Relaxed structures: PtAgCuAl

Hydrostatic pressure was applied to PtAgCuAl. The atoms and the lattice relaxed at each pressure.

PtAgCuAl (Pmmm), at 3 GPa, relaxed in PBEsol (VASP):
{"group": "Pmmm", "cell": {"a": 3.568, "b": 3.845, "c": 4.065}, "sites": [["Ag", "1d", 0.5, 0, 0.5], ["Al", "1a", 0, 0, 0], ["Cu", "1g", 0, 0.5, 0.5], ["Pt", "1f", 0.5, 0.5, 0]]}

PtAgCuAl (Pmmm), at 6 GPa, relaxed in PBEsol (VASP):
{"group": "Pmmm", "cell": {"a": 3.541, "b": 3.836, "c": 4.042}, "sites": [["Ag", "1d", 0.5, 0, 0.5], ["Al", "1a", 0, 0, 0], ["Cu", "1g", 0, 0.5, 0.5], ["Pt", "1f", 0.5, 0.5, 0]]}

PtAgCuAl (Pmmm), at 9 GPa, relaxed in PBEsol (VASP):
{"group": "Pmmm", "cell": {"a": 3.518, "b": 3.825, "c": 4.02}, "sites": [["Ag", "1d", 0.5, 0, 0.5], ["Al", "1a", 0, 0, 0], ["Cu", "1g", 0, 0.5, 0.5], ["Pt", "1f", 0.5, 0.5, 0]]}
